Relaxed structures: Cd5ZnSSe5

The amount of Au in Cd5ZnSSe5 was varied, by putting it in place of one Cd atom (site 1 of 5) in cells of 24 and 12 atoms. In each cell the atoms and the lattice relaxed.

Cd5ZnSSe5 (Cm), relaxed in RPBE (SIESTA):
{"group": "Cm", "cell": {"a": 22.729, "b": 4.366, "c": 7.572, "beta": 109.44}, "sites": [["Cd", "2a", 0.1701, 0.5, 0.33], ["Cd", "2a", 0.1707, 0, 0.8442], ["Cd", "2a", 0.3299, 0.5, 0.1633], ["Cd", "2a", 0.4962, 0.5, 0.9953], ["Cd", "2a", 0.4995, 0, 0.5002], ["S", "2a", 0.2084, 0.5, 0.0412], ["Se", "2a", 0.0425, 0.5, 0.2078], ["Se", "2a", 0.044, 0, 0.7123], ["Se", "2a", 0.2143, 0, 0.5487], ["Se", "2a", 0.3691, 0.5, 0.8565], ["Se", "2a", 0.3724, 0, 0.3853], ["Zn", "2a", 0.333, 0, 0.6654]]}

Au substituting for Cd (site 1 of 5) in Cd5ZnSSe5 (Cm), 10% Au, spin-polarized, relaxed in PBE (VASP):
24
Lattice="-0.0074 8.5208 0.0044 2.4507 4.2547 -6.9804 -11.191 -2.1206 -0.0534" pbc="T T T"
S -4.174 4.259 -6.717
S -4.177 8.524 -6.715
Cd -1.744 4.259 -5.88
Cd -1.758 8.522 -5.863
Se -8.306 4.203 -5.608
Se -8.299 8.58 -5.598
Cd -5.775 4.262 -4.711
Cd -5.766 8.522 -4.699
Se -1.341 2.132 -4.296
Se -1.352 6.389 -4.295
Cd 1.201 6.402 -3.49
Cd 1.2 10.639 -3.482
Se -5.256 2.136 -3.175
Se -5.273 6.388 -3.169
Zn -2.908 2.126 -2.351
Zn -2.918 6.403 -2.349
Se -9.486 2.14 -2.052
Se -9.547 6.397 -1.988
Cd -6.976 2.137 -1.127
Cd -7.012 6.399 -1.129
Se -2.563 4.265 -1.023
Se -2.55 8.524 -1.024
Cd -0.076 4.26 -0.019
Au -0.159 8.506 -0.043

Au substituting for Cd (site 1 of 5) in Cd5ZnSSe5 (Cm), 10% Au, spin-polarized, relaxed in RPBE (SIESTA):
24
Lattice="-0.0166 8.6653 -0.0005 2.4835 4.3283 -7.1068 -11.3947 -2.1445 -0.0656" pbc="T T T"
S -4.261 4.34 -6.848
S -4.255 8.677 -6.848
Cd -1.801 4.344 -5.976
Cd -1.804 8.678 -5.975
Se -8.469 4.286 -5.724
Se -8.431 8.71 -5.688
Cd -5.896 4.345 -4.824
Cd -5.847 8.675 -4.79
Se -1.349 2.18 -4.389
Se -1.367 6.511 -4.388
Cd 1.23 6.512 -3.551
Cd -10.17 8.674 -3.605
Se -5.372 2.195 -3.249
Se -5.396 6.496 -3.241
Zn -2.967 2.195 -2.415
Zn -2.982 6.513 -2.411
Se -9.656 2.191 -2.099
Se -9.732 6.514 -2.03
Cd -7.156 6.512 -1.154
Cd -7.107 2.178 -1.149
Se -2.669 8.688 -1.067
Se -2.604 4.353 -1.036
Cd -0.072 4.328 -0.024
Au -0.259 8.596 -0.038

Au substituting for Cd (site 1 of 5) in Cd5ZnSSe5 (Cm), 20% Au, relaxed in PBE (VASP):
12
Lattice="0 4.2325 0 -2.4677 0 6.9637 11.1837 -2.1162 0.0276" pbc="T T T"
Au 11.123 2.116 0.084
S 4.559 2.116 0.282
Cd 6.995 2.116 1.098
Se 0.414 2.116 1.408
Cd 2.98 2.116 2.29
Se 7.359 0 2.696
Cd 9.886 0 3.517
Se 3.472 0 3.834
Zn 5.833 0 4.672
Se -0.824 0 5.02
Cd 1.712 0 5.846
Se 6.229 2.116 5.991

Au substituting for Cd (site 1 of 5) in Cd5ZnSSe5 (Cm), 20% Au, relaxed in RPBE (SIESTA):
12
Lattice="0 4.3127 0 -2.5059 0 7.0874 11.399 -2.1564 0.043" pbc="T T T"
Au 11.272 2.156 0.118
S 4.661 2.156 0.286
Cd 7.131 2.156 1.13
Se 0.45 2.156 1.472
Cd 3.071 2.156 2.328
Se 7.533 0 2.736
Cd 10.098 0 3.616
Se 3.529 0 3.899
Zn 5.95 0 4.736
Se -0.828 0 5.117
Cd 1.748 0 5.961
Se 6.323 2.156 6.09
